Relaxed structures: ScN

Superlattices of ScN and HfN were built with (001) interfaces. Each has n planes of Sc and then n of Hf, and n was varied. Each stands free: its atoms and lattice relaxed, so the two kinds of layer share one in-plane lattice. The two pure crystals are given unstrained, in the same structure.

HfScN2 (P4/mmm), 1 + 1 superlattice, relaxed in LDA (VASP):
{"group": "P4/mmm", "cell": {"a": 3.142, "c": 4.439}, "sites": [["Hf", "1c", 0.5, 0.5, 0], ["N", "1a", 0, 0, 0], ["N", "1d", 0.5, 0.5, 0.5], ["Sc", "1b", 0, 0, 0.5]]}

HfScN2 (P4/nmm), 2 + 2 superlattice, relaxed in LDA (VASP):
{"group": "P4/nmm", "origin": 2, "cell": {"a": 3.144, "c": 8.9}, "sites": [["Hf", "2c", 0.25, 0.25, 0.8692], ["N", "2c", 0.25, 0.25, 0.125], ["N", "2c", 0.25, 0.25, 0.6269], ["Sc", "2c", 0.25, 0.25, 0.3796]]}

HfScN2 (P4/mmm), 3 + 3 superlattice, relaxed in LDA (VASP):
{"group": "P4/mmm", "cell": {"a": 3.145, "c": 13.35}, "sites": [["Hf", "1a", 0, 0, 0], ["Hf", "2h", 0.5, 0.5, 0.1709], ["N", "1b", 0, 0, 0.5], ["N", "1c", 0.5, 0.5, 0], ["N", "2g", 0, 0, 0.1684], ["N", "2h", 0.5, 0.5, 0.3322], ["Sc", "1d", 0.5, 0.5, 0.5], ["Sc", "2g", 0, 0, 0.3377]]}

HfScN2 (P4/nmm), 4 + 4 superlattice, relaxed in LDA (VASP):
{"group": "P4/nmm", "origin": 2, "cell": {"a": 3.145, "c": 17.806}, "sites": [["Hf", "2c", 0.25, 0.25, 0.0623], ["Hf", "2c", 0.25, 0.25, 0.8092], ["N", "2c", 0.25, 0.25, 0.189], ["N", "2c", 0.25, 0.25, 0.4376], ["N", "2c", 0.25, 0.25, 0.6884], ["N", "2c", 0.25, 0.25, 0.9359], ["Sc", "2c", 0.25, 0.25, 0.3165], ["Sc", "2c", 0.25, 0.25, 0.5612]]}
